Relaxed structures: Ni9Al3C

Hydrostatic pressure was applied to Ni9Al3C. The atoms and the lattice relaxed at each pressure.

Ni9Al3C (P4/mmm), at 3 GPa, relaxed in PBE (Quantum ESPRESSO):
{"group": "P4/mmm", "cell": {"a": 3.689, "c": 10.465}, "sites": [["Al", "1b", 0, 0, 0.5], ["Al", "2g", 0, 0, 0.1848], ["C", "1c", 0.5, 0.5, 0], ["Ni", "1d", 0.5, 0.5, 0.5], ["Ni", "2f", 0, 0.5, 0], ["Ni", "2h", 0.5, 0.5, 0.1767], ["Ni", "4i", 0, 0.5, 0.3399]]}

Ni9Al3C (P4/mmm), at 6 GPa, relaxed in PBE (Quantum ESPRESSO):
{"group": "P4/mmm", "cell": {"a": 3.674, "c": 10.402}, "sites": [["Al", "1b", 0, 0, 0.5], ["Al", "2g", 0, 0, 0.1844], ["C", "1c", 0.5, 0.5, 0], ["Ni", "1d", 0.5, 0.5, 0.5], ["Ni", "2f", 0, 0.5, 0], ["Ni", "2h", 0.5, 0.5, 0.1772], ["Ni", "4i", 0, 0.5, 0.3401]]}

Ni9Al3C (P4/mmm), at 9 GPa, relaxed in PBE (Quantum ESPRESSO):
{"group": "P4/mmm", "cell": {"a": 3.659, "c": 10.345}, "sites": [["Al", "1b", 0, 0, 0.5], ["Al", "2g", 0, 0, 0.184], ["C", "1c", 0.5, 0.5, 0], ["Ni", "1d", 0.5, 0.5, 0.5], ["Ni", "2f", 0, 0.5, 0], ["Ni", "2h", 0.5, 0.5, 0.1776], ["Ni", "4i", 0, 0.5, 0.3401]]}
